Relaxed structures: Ga5PAs2Sb2

Films of Ga5PAs2Sb2 with (11-20) faces were cut to different thicknesses. Each has the bulk's composition, and bare surfaces. Indices refer to the conventional cell of the ordered crystal (R3m). The in-plane lattice was held at the bulk's, and all atoms relaxed.

Ga5PAs2Sb2 (R3m), relaxed in PBEsol (Quantum ESPRESSO):
{"group": "R3m", "cell": {"a": 4.102, "c": 50.278}, "sites": [["As", "3a", 0, 0, 0.0474], ["As", "3a", 0, 0, 0.8504], ["Ga", "3a", 0, 0, 0.1992], ["Ga", "3a", 0, 0, 0.396], ["Ga", "3a", 0, 0, 0.605], ["Ga", "3a", 0, 0, 0.8018], ["Ga", "3a", 0, 0, 0.9984], ["P", "3a", 0, 0, 0.6517], ["Sb", "3a", 0, 0, 0.2516], ["Sb", "3a", 0, 0, 0.4486]]}

The (11-20) surface of Ga5PAs2Sb2 (R3m), 4.1 Å film, relaxed in PBEsol (Quantum ESPRESSO):
20
Lattice="16.9248 -0.0002 0 -0.9942 7.0352 0 0 0 15.0521" pbc="T T F"
Sb 11.11 0.246 6.039
Sb 4.111 1.498 6.049
As 14.144 3.112 6.337
As 7.125 4.376 6.308
P 0.133 5.777 6.517
Ga 13.372 0.958 7.2
Ga 6.361 2.236 7.224
Ga 9.259 5.095 7.241
Ga 16.286 3.721 7.306
Ga 2.232 6.397 7.302
Ga 16.783 0.203 7.746
Ga 2.729 2.88 7.75
Ga 9.756 1.577 7.811
Ga 5.864 5.753 7.828
Ga 12.875 4.476 7.853
P 0.63 2.259 8.535
As 7.622 0.859 8.744
As 13.646 6.63 8.715
Sb 10.613 3.764 9.013
Sb 3.614 5.015 9.004

The (11-20) surface of Ga5PAs2Sb2 (R3m), 6.2 Å film, relaxed in PBEsol (Quantum ESPRESSO):
30
Lattice="16.9248 -0.0002 0 -0.9942 7.0352 0 0 0 17.1041" pbc="T T F"
Sb 10.956 0.454 6.092
Sb 3.867 1.813 6.108
As 14.081 3.199 6.319
As 6.945 4.557 6.317
P -0.104 5.942 6.467
Ga 9.272 5.069 6.804
Ga 2.132 6.451 6.84
Ga 13.431 0.913 6.907
Ga 6.349 2.255 6.917
Ga 16.351 3.704 7.015
As 7.602 0.867 8.552
Ga 10.092 1.128 8.552
P 0.597 2.297 8.552
Ga 2.98 2.528 8.552
Sb 10.681 3.713 8.552
Ga 13.331 4.056 8.552
Sb 3.58 5.099 8.552
Ga 6.232 5.409 8.552
As 13.644 6.56 8.552
Ga -0.818 6.912 8.552
Ga 16.351 3.704 10.089
Ga 13.431 0.913 10.198
Ga 6.349 2.255 10.187
Ga 9.272 5.069 10.3
Ga 2.132 6.451 10.264
P -0.104 5.942 10.638
As 14.081 3.199 10.785
As 6.945 4.557 10.788
Sb 10.956 0.454 11.012
Sb 3.867 1.813 10.996

The (11-20) surface of Ga5PAs2Sb2 (R3m), 8.2 Å film, relaxed in PBEsol (Quantum ESPRESSO):
40
Lattice="16.9248 -0.0002 0 -0.9942 7.0352 0 0 0 19.1562" pbc="T T F"
Sb 11.028 0.417 5.949
Sb 3.868 1.779 5.975
As 6.901 4.584 6.331
As 14.052 3.217 6.359
P -0.079 5.924 6.547
Ga 9.207 5.151 6.883
Ga 13.403 0.95 7.015
Ga 6.263 2.306 7
Ga 2.139 6.506 6.952
Ga 16.279 3.728 7.184
Ga 10.012 1.246 8.268
Ga 2.9 2.611 8.316
Ga 13.181 4.165 8.472
Ga 6.165 5.514 8.498
Ga -0.838 6.963 8.538
As 7.57 0.94 8.564
P 0.561 2.33 8.624
Sb 10.563 3.788 8.635
As 13.632 6.617 8.629
Sb 3.538 5.134 8.651
Sb 11.06 0.27 10.521
Sb 4.035 1.616 10.505
As 14.129 3.099 10.527
P 0.063 5.847 10.532
Ga -0.341 3.445 10.618
As 7.073 4.458 10.592
Ga 13.678 0.648 10.684
Ga 6.662 1.996 10.658
Ga 2.403 6.129 10.84
Ga 9.514 4.763 10.888
Ga 16.777 0.21 11.972
Ga 12.906 4.467 12.141
Ga 2.636 2.988 12.205
Ga 5.766 5.824 12.157
Ga 9.704 1.633 12.273
P 0.418 2.407 12.609
As 7.398 1.066 12.825
As 13.555 6.735 12.797
Sb 10.531 3.935 13.207
Sb 3.371 5.296 13.181
